Relaxed structures: RhPtGe

One point defect at a time was put into RhPtGe: Rh-on-Ge antisite; Pt-on-Rh antisite; Pt vacancy. The perfect cell has 24 atoms. Its lattice was held, and the atoms relaxed.

RhPtGe (F-43m), relaxed in r2SCAN+rVV10+SOC:
{"group": "F-43m", "cell": {"a": 5.731}, "sites": [["Ge", "4d", 0.25, 0.25, 0.75], ["Pt", "4b", 0, 0, 0.5], ["Rh", "4a", 0, 0, 0]]}

A neutral Rh-on-Ge antisite in RhPtGe (F-43m), 24-atom cell, relaxed in r2SCAN:
{"group": "F-43m", "cell": {"a": 11.505}, "sites": [["Ge", "4c", 0.25, 0.25, 0.25], ["Ge", "24f", 0, 0, 0.25], ["Pt", "16e", 0.1222, 0.1222, 0.8778], ["Pt", "16e", 0.1253, 0.1253, 0.3747], ["Rh", "4d", 0.25, 0.25, 0.75], ["Rh", "16e", 0.1228, 0.1228, 0.6228], ["Rh", "16e", 0.1257, 0.1257, 0.1257]]}

A neutral Rh-on-Ge antisite in RhPtGe (F-43m), 24-atom cell, relaxed in PBEsol:
{"group": "F-43m", "cell": {"a": 11.458}, "sites": [["Ge", "4c", 0.25, 0.25, 0.25], ["Ge", "24f", 0, 0, 0.2499], ["Pt", "16e", 0.1226, 0.1226, 0.8774], ["Pt", "16e", 0.1252, 0.1252, 0.3748], ["Rh", "4d", 0.25, 0.25, 0.75], ["Rh", "16e", 0.1231, 0.1231, 0.6231], ["Rh", "16e", 0.1256, 0.1256, 0.1256]]}

A neutral Rh-on-Ge antisite in RhPtGe (F-43m), 24-atom cell, relaxed in r2SCAN+rVV10+SOC:
{"group": "F-43m", "cell": {"a": 11.463}, "sites": [["Ge", "4c", 0.25, 0.25, 0.25], ["Ge", "24f", 0, 0, 0.2499], ["Pt", "16e", 0.1224, 0.1224, 0.8776], ["Pt", "16e", 0.1253, 0.1253, 0.3747], ["Rh", "4d", 0.25, 0.25, 0.75], ["Rh", "16e", 0.1228, 0.1228, 0.6228], ["Rh", "16e", 0.1257, 0.1257, 0.1257]]}

A neutral Pt-on-Rh antisite in RhPtGe (F-43m), 24-atom cell, relaxed in r2SCAN:
{"group": "F-43m", "cell": {"a": 11.505}, "sites": [["Ge", "16e", 0.1251, 0.1251, 0.6251], ["Ge", "16e", 0.1268, 0.1268, 0.1268], ["Pt", "4a", 0, 0, 0], ["Pt", "4c", 0.25, 0.25, 0.25], ["Pt", "4d", 0.25, 0.25, 0.75], ["Pt", "24f", 0, 0, 0.2495], ["Rh", "4b", 0, 0, 0.5], ["Rh", "24g", 0.0002, 0.25, 0.75]]}

A neutral Pt-on-Rh antisite in RhPtGe (F-43m), 24-atom cell, relaxed in PBEsol:
{"group": "F-43m", "cell": {"a": 11.458}, "sites": [["Ge", "16e", 0.125, 0.125, 0.625], ["Ge", "16e", 0.1268, 0.1268, 0.1268], ["Pt", "4a", 0, 0, 0], ["Pt", "4c", 0.25, 0.25, 0.25], ["Pt", "4d", 0.25, 0.25, 0.75], ["Pt", "24f", 0, 0, 0.2495], ["Rh", "4b", 0, 0, 0.5], ["Rh", "24g", 0.0002, 0.25, 0.75]]}

A neutral Pt-on-Rh antisite in RhPtGe (F-43m), 24-atom cell, relaxed in r2SCAN+rVV10+SOC:
{"group": "F-43m", "cell": {"a": 11.463}, "sites": [["Ge", "16e", 0.125, 0.125, 0.625], ["Ge", "16e", 0.1268, 0.1268, 0.1268], ["Pt", "4a", 0, 0, 0], ["Pt", "4c", 0.25, 0.25, 0.25], ["Pt", "4d", 0.25, 0.25, 0.75], ["Pt", "24f", 0, 0, 0.2495], ["Rh", "4b", 0, 0, 0.5], ["Rh", "24g", 0.0003, 0.25, 0.75]]}

A neutral Pt vacancy in RhPtGe (F-43m), 24-atom cell, relaxed in r2SCAN:
{"group": "F-43m", "cell": {"a": 11.505}, "sites": [["Ge", "16e", 0.125, 0.125, 0.125], ["Ge", "16e", 0.128, 0.128, 0.628], ["Pt", "4c", 0.25, 0.25, 0.25], ["Pt", "24f", 0, 0, 0.2509], ["Rh", "4a", 0, 0, 0], ["Rh", "4b", 0, 0, 0.5], ["Rh", "24g", 0.0024, 0.25, 0.75]]}

A neutral Pt vacancy in RhPtGe (F-43m), 24-atom cell, relaxed in PBEsol:
{"group": "F-43m", "cell": {"a": 11.458}, "sites": [["Ge", "16e", 0.1248, 0.1248, 0.1248], ["Ge", "16e", 0.1289, 0.1289, 0.6289], ["Pt", "4c", 0.25, 0.25, 0.25], ["Pt", "24f", 0, 0, 0.2514], ["Rh", "4a", 0, 0, 0], ["Rh", "4b", 0, 0, 0.5], ["Rh", "24g", 0.0014, 0.25, 0.75]]}

A neutral Pt vacancy in RhPtGe (F-43m), 24-atom cell, relaxed in r2SCAN+rVV10+SOC:
{"group": "F-43m", "cell": {"a": 11.463}, "sites": [["Ge", "16e", 0.1249, 0.1249, 0.1249], ["Ge", "16e", 0.1285, 0.1285, 0.6285], ["Pt", "4c", 0.25, 0.25, 0.25], ["Pt", "24f", 0, 0, 0.2511], ["Rh", "4a", 0, 0, 0], ["Rh", "4b", 0, 0, 0.5], ["Rh", "24g", 0.0021, 0.25, 0.75]]}
